Relaxed structures: ZnS

In ZnS, one Zn atom in 18 (site 3 of 3) was replaced by Al, Ga or In. All runs used one cell of 36 atoms, in which the atoms and the lattice relaxed.

Al substituting for Zn (site 3 of 3) in ZnS (P63mc), 1 in 18, relaxed in PBE (GPAW):
{"group": "P31m", "cell": {"a": 6.697, "c": 18.979}, "sites": [["Al", "1a", 0, 0, 0.4997], ["S", "1a", 0, 0, 0.3776], ["S", "1a", 0, 0, 0.8749], ["S", "2b", "1/3", "2/3", 0.3738], ["S", "2b", "1/3", "2/3", 0.8752], ["S", "3c", 0, 0.3249, 0.5414], ["S", "3c", 0, 0.3321, 0.2079], ["S", "3c", 0, 0.6649, 0.7088], ["S", "3c", 0, 0.6666, 0.0416], ["Zn", "1a", 0, 0, 0.0002], ["Zn", "2b", "1/3", "2/3", 0.0003], ["Zn", "2b", "1/3", "2/3", 0.4976], ["Zn", "3c", 0, 0.331, 0.6697], ["Zn", "3c", 0, 0.337, 0.3313], ["Zn", "3c", 0, 0.6658, 0.1658], ["Zn", "3c", 0, 0.6663, 0.8347]]}

Ga substituting for Zn (site 3 of 3) in ZnS (P63mc), 1 in 18, relaxed in PBE (GPAW):
{"group": "P31m", "cell": {"a": 6.69, "c": 18.992}, "sites": [["Ga", "1a", 0, 0, 0.5011], ["S", "1a", 0, 0, 0.1242], ["S", "1a", 0, 0, 0.633], ["S", "2b", "1/3", "2/3", 0.1246], ["S", "2b", "1/3", "2/3", 0.6255], ["S", "3c", 0, 0.3311, 0.2898], ["S", "3c", 0, 0.3332, 0.9587], ["S", "3c", 0, 0.6523, 0.455], ["S", "3c", 0, 0.6651, 0.7935], ["Zn", "1a", 0, 0, 0.9999], ["Zn", "2b", "1/3", "2/3", 0.5006], ["Zn", "2b", "1/3", "2/3", 0], ["Zn", "3c", 0, 0.3325, 0.8346], ["Zn", "3c", 0, 0.3328, 0.1653], ["Zn", "3c", 0, 0.663, 0.6695], ["Zn", "3c", 0, 0.6639, 0.3304]]}

In substituting for Zn (site 3 of 3) in ZnS (P63mc), 1 in 18, relaxed in PBE (GPAW):
{"group": "P31m", "cell": {"a": 6.715, "c": 19.083}, "sites": [["In", "1a", 0, 0, 0.4977], ["S", "1a", 0, 0, 0.3601], ["S", "1a", 0, 0, 0.8765], ["S", "2b", "1/3", "2/3", 0.3741], ["S", "2b", "1/3", "2/3", 0.8759], ["S", "3c", 0, 0.336, 0.205], ["S", "3c", 0, 0.3606, 0.5476], ["S", "3c", 0, 0.667, 0.0407], ["S", "3c", 0, 0.6702, 0.7119], ["Zn", "1a", 0, 0, 0.0002], ["Zn", "2b", "1/3", "2/3", 0.0001], ["Zn", "2b", "1/3", "2/3", 0.4991], ["Zn", "3c", 0, 0.3379, 0.6719], ["Zn", "3c", 0, 0.3403, 0.3284], ["Zn", "3c", 0, 0.6675, 0.8359], ["Zn", "3c", 0, 0.668, 0.1644]]}
